Relaxed structures: Nb2Zr2N3

A uniaxial stress strained Nb2Zr2N3 along [110]. Positive strain is tensile. Indices refer to the conventional cell of the ordered crystal (I4/mmm). The atoms and the rest of the lattice relaxed, so that the only stress is the imposed one.

Nb2Zr2N3 (I4/mmm), relaxed in PBE (VASP):
{"group": "I4/mmm", "cell": {"a": 4.535, "c": 8.771}, "sites": [["N", "2a", 0, 0, 0], ["N", "4d", 0, 0.5, 0.25], ["Nb", "4c", 0, 0.5, 0], ["Zr", "4e", 0, 0, 0.2478]]}

Nb2Zr2N3 (I4/mmm), +1.2% uniaxial strain along [110], relaxed in PBE (VASP):
{"group": "Fmmm", "cell": {"a": 6.386, "b": 6.49, "c": 8.749}, "sites": [["N", "4a", 0, 0, 0], ["N", "8f", 0.25, 0.25, 0.25], ["Nb", "8e", 0.25, 0.25, 0], ["Zr", "8i", 0, 0, 0.2482]]}

Nb2Zr2N3 (I4/mmm), +2.4% uniaxial strain along [110], relaxed in PBE (VASP):
{"group": "Fmmm", "cell": {"a": 6.36, "b": 6.567, "c": 8.726}, "sites": [["N", "4a", 0, 0, 0], ["N", "8f", 0.25, 0.25, 0.25], ["Nb", "8e", 0.25, 0.25, 0], ["Zr", "8i", 0, 0, 0.2487]]}

Nb2Zr2N3 (I4/mmm), +3.6% uniaxial strain along [110], relaxed in PBE (VASP):
{"group": "Fmmm", "cell": {"a": 6.336, "b": 6.644, "c": 8.705}, "sites": [["N", "4a", 0, 0, 0], ["N", "8f", 0.25, 0.25, 0.25], ["Nb", "8e", 0.25, 0.25, 0], ["Zr", "8i", 0, 0, 0.2491]]}

Nb2Zr2N3 (I4/mmm), +3.6% uniaxial strain along [110], other dimensions held, relaxed in PBE (VASP):
{"group": "Fmmm", "cell": {"a": 6.413, "b": 6.644, "c": 8.771}, "sites": [["N", "4a", 0, 0, 0], ["N", "8f", 0.25, 0.25, 0.25], ["Nb", "8e", 0.25, 0.25, 0], ["Zr", "8i", 0, 0, 0.2475]]}
